Relaxed structures: AuInSeTe

Films of AuInSeTe with (11-20) faces were cut to different thicknesses. Each has the bulk's composition, and bare surfaces. Indices refer to the conventional cell of the ordered crystal (R3m). The in-plane lattice was held at the bulk's, and all atoms relaxed.

The (11-20) surface of AuInSeTe (R3m), 4.5 Å film, relaxed in PBE (VASP):
8
Lattice="7.7141 0.0001 0 -2.6682 7.391 0 0 0 15.2683" pbc="T T F"
Te 6.352 1.382 5.913
Se 1.153 4.657 6.824
In 1.768 7.147 7.246
Au 5.937 3.445 7.489
Au 4.603 7.14 7.78
In 3.102 3.452 8.023
Se 2.487 0.961 8.444
Te 5.018 5.077 9.356

The (11-20) surface of AuInSeTe (R3m), 6.8 Å film, relaxed in PBE (VASP):
12
Lattice="7.7141 0.0001 0 -2.6682 7.391 0 0 0 17.5367" pbc="T T F"
Te 6.491 0.968 6.094
Se 1.185 4.591 6.618
Au -1.186 3.399 7.11
In 1.532 7.143 7.072
Au 6.614 0.561 8.768
Se 2.442 0.975 8.768
In 2.619 3.784 8.768
Te 5.153 4.978 8.768
Au -1.186 3.399 10.427
In 1.532 7.143 10.464
Se 1.185 4.591 10.919
Te 6.491 0.968 11.443

The (11-20) surface of AuInSeTe (R3m), 9.1 Å film, relaxed in PBE (VASP):
16
Lattice="7.7141 0.0001 0 -2.6682 7.391 0 0 0 19.805" pbc="T T F"
Te 6.64 0.855 5.805
Se 1.078 4.792 6.935
Au 6.099 2.986 7.223
In 1.813 7.261 7.264
Au 7.082 0.339 8.446
Se 2.558 1.017 8.745
In 2.596 3.8 8.785
Te 5.222 4.819 8.854
In 3.93 0.104 11.02
Te 6.556 1.124 10.951
Se 1.224 4.712 11.06
Au 5.748 4.035 11.359
In 3.147 3.566 12.541
Au 4.764 6.681 12.582
Se 2.412 1.096 12.87
Te 5.306 4.551 14.001
